Crystal record: La3Sb3V2O14 (P1)

The starting structure is that of Pr3Mn2Sb3O14 (R-3m), with Mn replaced by V, and Pr replaced by La.

VASP relaxed the atoms and the lattice in PBE+U, with PBE PAW potentials (O, V_pv, Sb, La), a 520 eV cutoff, Gaussian smearing of 0.05 eV, U = 3.25 eV on V d and 4×4×4 k-points along the computed cell's own vectors. r2SCAN was run once at that geometry, with no U, from the same starting spins. The spins are collinear and spin–orbit coupling is left out, so no moment has an orbital part. An atom's moment is the part within a sphere round it, so the atoms' moments needn't add up to the cell's. In a test, such moments on V to Ni lay typically 0.2 to 0.4 μB from measured ordered moments. In a test, a search of spin orders like the one below ended with antiparallel spins for three in four known antiferromagnets, and with parallel ones for seven in eight ferromagnets.

Computing times, on virtual CPUs of a shared server
Method | k-points | Work | Runs | Total CPU time
PBE+U (VASP) | 4×4×4 | 1 cell of 22 atoms, relaxed | 24 | 29 h
r2SCAN (VASP) | 4×4×4 | 1 cell of 22 atoms, fixed geometry | 1 | 2.3 h
A total includes any relaxation, mostly from another method's geometry, and further runs for band edges, spin states, other properties or references, whose cells and meshes can differ.

The relaxed crystal lies within 0.1 Å of the higher symmetry Cm. In a test of crystals so near a higher symmetry, about one in twenty had stopped over 1 meV per atom short of its minimum. In a metal, r2SCAN tends to overstate moments. The PBE+U formation energy is against the pure elements, each relaxed by the same method but with no U on V. It includes the fitted corrections of Wang et al. (2021) that the Materials Project uses: −0.687 eV for each O and −1.700 eV for each V. In a test on known compounds, such values lay typically 0.05 eV per atom from measured enthalpies, and over 0.18 in one case of ten. It doesn't show whether the crystal is stable against other compounds.

The crystal is triclinic (P1). Its 22-atom cell in JSON:
{"lattice_angstrom": [[3.812, 2.2047, 5.9831], [-3.8236, 2.2071, 5.9895], [-0.0037, -4.4035, 5.9833]], "species": ["O", "O", "O", "O", "O", "O", "O", "O", "O", "O", "O", "O", "O", "O", "V", "V", "Sb", "Sb", "Sb", "La", "La", "La"], "fractional": [[0.6092, 0.6273, 0.6104], [0.3771, 0.3909, 0.3782], [0.3242, 0.9118, 0.3259], [0.3184, 0.3094, 0.9362], [0.9342, 0.3093, 0.3203], [0.6873, 0.0557, 0.689], [0.677, 0.6701, 0.0953], [0.093, 0.6702, 0.679], [0.9101, 0.3471, 0.912], [0.9164, 0.9091, 0.3489], [0.3472, 0.9091, 0.918], [0.0846, 0.6518, 0.0864], [0.0882, 0.0832, 0.6562], [0.6545, 0.0832, 0.0897], [0.0002, 0.9978, 0.0019], [0.4615, 0.5707, 0.4602], [0.0011, 0.995, 0.5047], [0.5028, 0.9952, 0.0027], [0.0014, 0.4922, 0.0032], [0.4959, 0.4986, 0.9945], [0.9933, 0.4986, 0.4976], [0.5014, 0.0074, 0.5029]]}

Spin moments in μB, in the same order of atoms:
PBE+U: 0.00 0.00 −0.02 0.00 0.00 −0.01 −0.01 −0.01 0.00 0.00 0.00 0.00 0.00 0.00 −2.59 2.69 −0.02 −0.02 −0.02 0.01 0.01 0.01
r2SCAN: 0.01 0.01 −0.02 0.00 0.00 −0.01 −0.01 −0.01 0.00 0.00 0.00 0.00 0.00 0.00 −2.47 2.61 −0.02 −0.02 −0.02 0.01 0.01 0.01

Net spin moment of the 22-atom cell: PBE+U gives 0.03 μB, r2SCAN gives 0.09 μB
Formation energy: PBE+U gives −2.732 eV/atom
Volume: PBE+U gives 13.73 Å³ per atom

In PBE+U the state given has antiparallel spins that cancel, and no gap or one of under 0.1 eV. Its spins started with sizes of 3 μB on V. The crystal was first relaxed from a start with parallel spins, and one other pattern of signs was then tried at that geometry. That lay 4 meV per atom of V below the first state, so it was relaxed in its turn and was taken further. The first had parallel spins, with a net moment of 5.55 μB for this cell. So small a difference leaves the true order open. While the symmetry was kept, the lowest of these states had partly filled d levels and no gap. So it was relaxed again with no symmetry, which lets the d orbitals fill otherwise. That lowered it by 38 meV per atom, and gave the structure and values here. The orders weren't compared again. Any distortions of under 0.02 Å were then averaged out. The crystal started in the space group R-3m and ended in P1. That change may belong to this one state at 0 K, and need not be seen in a sample.